Relaxed structures: SnO2

The amount of Mo in SnO2 was varied, by putting it in place of one Sn atom in cells of 48, 24 and 12 atoms. In each cell the atoms and the lattice relaxed.

SnO2 (Pa-3), relaxed in LDA (GPAW):
{"group": "Pa-3", "cell": {"a": 5.052}, "sites": [["O", "8c", 0.1604, 0.6604, 0.8396], ["Sn", "4a", 0, 0, 0]]}

SnO2 (Pa-3), relaxed in BEEF-vdW (VASP):
{"group": "Pa-3", "cell": {"a": 5.187}, "sites": [["O", "8c", 0.1602, 0.6602, 0.8398], ["Sn", "4a", 0, 0, 0]]}

SnO2 (Pa-3), relaxed in r2SCAN+D3(BJ) (our DFT code):
{"group": "Pa-3", "cell": {"a": 5.088}, "sites": [["O", "8c", 0.1601, 0.6601, 0.8399], ["Sn", "4a", 0, 0, 0]]}

SnO2 (Pa-3), relaxed in AM05 (SIESTA):
{"group": "Pa-3", "cell": {"a": 5.166}, "sites": [["O", "8c", 0.1626, 0.6626, 0.8374], ["Sn", "4a", 0, 0, 0]]}

Mo substituting for Sn in SnO2 (Pa-3), 6.25% Mo, spin-polarized, relaxed in r2SCAN (our DFT code):
{"group": "R-3", "cell": {"a": 14.406, "c": 8.844}, "sites": [["Mo", "3a", 0, 0, 0], ["O", "6c", 0, 0, 0.3429], ["O", "18f", 0.0004, 0.5002, 0.6596], ["O", "18f", 0.0224, 0.8883, 0.8886], ["O", "18f", 0.0246, 0.3874, 0.8868], ["O", "18f", 0.0296, 0.8096, 0.2203], ["O", "18f", 0.0535, 0.1971, 0.4473], ["Sn", "9e", 0, 0.5, 0], ["Sn", "18f", 0.0001, 0.7502, 0.0001], ["Sn", "18f", 0.0827, 0.9164, 0.6671]]}

Mo substituting for Sn in SnO2 (Pa-3), 6.25% Mo, spin-polarized, relaxed in PBEsol (our DFT code) (doubtful):
{"group": "R-3", "cell": {"a": 14.431, "c": 8.93}, "sites": [["Mo", "3a", 0, 0, 0], ["O", "6c", 0, 0, 0.3453], ["O", "18f", 0.0018, 0.5011, 0.6588], ["O", "18f", 0.0199, 0.8915, 0.8897], ["O", "18f", 0.0278, 0.3896, 0.8865], ["O", "18f", 0.0284, 0.8084, 0.221], ["O", "18f", 0.0534, 0.1979, 0.4481], ["Sn", "9e", 0, 0.5, 0], ["Sn", "18f", 0.0001, 0.7497, 0.001], ["Sn", "18f", 0.0824, 0.9161, 0.6663]]}

Mo substituting for Sn in SnO2 (Pa-3), 6.25% Mo, spin-polarized, relaxed in BEEF-vdW (VASP) (doubtful):
{"group": "R-3", "cell": {"a": 14.644, "c": 9.062}, "sites": [["Mo", "3a", 0, 0, 0], ["O", "6c", 0, 0, 0.3454], ["O", "18f", 0.0018, 0.5013, 0.6585], ["O", "18f", 0.0199, 0.8917, 0.8898], ["O", "18f", 0.0274, 0.3894, 0.8861], ["O", "18f", 0.0286, 0.8087, 0.2208], ["O", "18f", 0.0533, 0.1978, 0.4478], ["Sn", "9e", 0, 0.5, 0], ["Sn", "18f", 0.0001, 0.2504, 0.9988], ["Sn", "18f", 0.0826, 0.9165, 0.666]]}

Mo substituting for Sn in SnO2 (Pa-3), 6.25% Mo, spin-polarized, relaxed in r2SCAN+D3(BJ) (our DFT code):
{"group": "R-3", "cell": {"a": 14.372, "c": 8.822}, "sites": [["Mo", "3a", 0, 0, 0], ["O", "6c", 0, 0, 0.343], ["O", "18f", 0.0004, 0.5002, 0.6594], ["O", "18f", 0.0223, 0.8882, 0.8886], ["O", "18f", 0.0245, 0.3873, 0.8867], ["O", "18f", 0.0297, 0.8098, 0.2202], ["O", "18f", 0.0534, 0.1972, 0.4474], ["Sn", "9e", 0, 0.5, 0], ["Sn", "18f", 0.0001, 0.7502, 0.0002], ["Sn", "18f", 0.0827, 0.9164, 0.6671]]}

Mo substituting for Sn in SnO2 (Pa-3), 6.25% Mo, spin-polarized, relaxed in AM05 (SIESTA) (doubtful):
{"group": "R-3", "cell": {"a": 14.566, "c": 9.028}, "sites": [["Mo", "3a", 0, 0, 0], ["O", "6c", 0, 0, 0.3466], ["O", "18f", 0.0026, 0.5011, 0.6606], ["O", "18f", 0.0191, 0.8926, 0.8905], ["O", "18f", 0.0262, 0.3009, 0.2217], ["O", "18f", 0.0265, 0.8058, 0.2228], ["O", "18f", 0.0539, 0.1988, 0.4499], ["Sn", "9e", 0, 0.5, 0], ["Sn", "18f", 0.0009, 0.75, 0.0011], ["Sn", "18f", 0.0808, 0.9144, 0.6671]]}

Mo substituting for Sn in SnO2 (Pa-3), 12.5% Mo, spin-polarized, relaxed in r2SCAN (our DFT code):
{"group": "R-3", "cell": {"a": 7.193, "c": 17.694}, "sites": [["Mo", "3a", 0, 0, 0], ["O", "6c", 0, 0, 0.1721], ["O", "6c", 0, 0, 0.3301], ["O", "18f", 0.0459, 0.269, 0.9443], ["O", "18f", 0.048, 0.2736, 0.4434], ["Sn", "3b", 0, 0, 0.5], ["Sn", "9d", 0, 0.5, 0.5], ["Sn", "9e", 0, 0.5, 0]]}

Mo substituting for Sn in SnO2 (Pa-3), 12.5% Mo, spin-polarized, relaxed in PBEsol (our DFT code):
{"group": "R-3", "cell": {"a": 7.198, "c": 17.813}, "sites": [["Mo", "3a", 0, 0, 0], ["O", "6c", 0, 0, 0.1729], ["O", "6c", 0, 0, 0.3296], ["O", "18f", 0.0443, 0.2637, 0.9446], ["O", "18f", 0.0507, 0.2746, 0.4433], ["Sn", "3b", 0, 0, 0.5], ["Sn", "9d", 0, 0.5, 0.5], ["Sn", "9e", 0, 0.5, 0]]}

Mo substituting for Sn in SnO2 (Pa-3), 12.5% Mo, spin-polarized, relaxed in BEEF-vdW (VASP):
{"group": "R-3", "cell": {"a": 7.304, "c": 18.1}, "sites": [["Mo", "3a", 0, 0, 0], ["O", "6c", 0, 0, 0.1731], ["O", "6c", 0, 0, 0.3294], ["O", "18f", 0.0435, 0.2629, 0.9446], ["O", "18f", 0.0506, 0.2745, 0.4432], ["Sn", "3b", 0, 0, 0.5], ["Sn", "9d", 0, 0.5, 0.5], ["Sn", "9e", 0, 0.5, 0]]}

Mo substituting for Sn in SnO2 (Pa-3), 12.5% Mo, spin-polarized, relaxed in r2SCAN+D3(BJ) (our DFT code):
{"group": "R-3", "cell": {"a": 7.175, "c": 17.649}, "sites": [["Mo", "3a", 0, 0, 0], ["O", "6c", 0, 0, 0.1721], ["O", "6c", 0, 0, 0.33], ["O", "18f", 0.0456, 0.269, 0.9442], ["O", "18f", 0.0476, 0.2735, 0.4433], ["Sn", "3b", 0, 0, 0.5], ["Sn", "9d", 0, 0.5, 0.5], ["Sn", "9e", 0, 0.5, 0]]}

Mo substituting for Sn in SnO2 (Pa-3), 12.5% Mo, spin-polarized, relaxed in AM05 (SIESTA):
{"group": "R-3", "cell": {"a": 7.261, "c": 18.077}, "sites": [["Mo", "3a", 0, 0, 0], ["O", "6c", 0, 0, 0.1743], ["O", "6c", 0, 0, 0.3299], ["O", "18f", 0.0432, 0.2583, 0.945], ["O", "18f", 0.0561, 0.2769, 0.4436], ["Sn", "3b", 0, 0, 0.5], ["Sn", "9d", 0, 0.5, 0.5], ["Sn", "9e", 0, 0.5, 0]]}

Mo substituting for Sn in SnO2 (Pa-3), 25% Mo, spin-polarized, relaxed in r2SCAN (our DFT code):
{"group": "R-3", "cell": {"a": 7.173, "c": 8.847}, "sites": [["Mo", "3a", 0, 0, 0], ["O", "6c", 0, 0, 0.344], ["O", "18f", 0.0464, 0.7769, 0.1116], ["Sn", "9e", 0, 0.5, 0]]}

Mo substituting for Sn in SnO2 (Pa-3), 25% Mo, spin-polarized, relaxed in PBEsol (our DFT code):
{"group": "R-3", "cell": {"a": 7.17, "c": 8.893}, "sites": [["Mo", "3a", 0, 0, 0], ["O", "6c", 0, 0, 0.3458], ["O", "18f", 0.0468, 0.7803, 0.1109], ["Sn", "9e", 0, 0.5, 0]]}

Mo substituting for Sn in SnO2 (Pa-3), 25% Mo, spin-polarized, relaxed in LDA (GPAW):
{"group": "R-3", "cell": {"a": 7.079, "c": 8.808}, "sites": [["Mo", "3a", 0, 0, 0], ["O", "6c", 0, 0, 0.3474], ["O", "18f", 0.046, 0.7808, 0.1112], ["Sn", "9e", 0, 0.5, 0]]}

Mo substituting for Sn in SnO2 (Pa-3), 25% Mo, spin-polarized, relaxed in BEEF-vdW (VASP):
{"group": "R-3", "cell": {"a": 7.275, "c": 9.021}, "sites": [["Mo", "3a", 0, 0, 0], ["O", "6c", 0, 0, 0.3458], ["O", "18f", 0.0462, 0.7796, 0.1112], ["Sn", "9e", 0, 0.5, 0]]}

Mo substituting for Sn in SnO2 (Pa-3), 25% Mo, spin-polarized, relaxed in r2SCAN+D3(BJ) (our DFT code):
{"group": "R-3", "cell": {"a": 7.156, "c": 8.823}, "sites": [["Mo", "3a", 0, 0, 0], ["O", "6c", 0, 0, 0.3442], ["O", "18f", 0.0461, 0.7767, 0.1117], ["Sn", "9e", 0, 0.5, 0]]}

Mo substituting for Sn in SnO2 (Pa-3), 25% Mo, spin-polarized, relaxed in AM05 (SIESTA) (doubtful):
{"group": "R-3", "cell": {"a": 7.205, "c": 9.21}, "sites": [["Mo", "3a", 0, 0, 0], ["O", "6c", 0, 0, 0.3546], ["O", "18f", 0.0455, 0.7918, 0.111], ["Sn", "9e", 0, 0.5, 0]]}
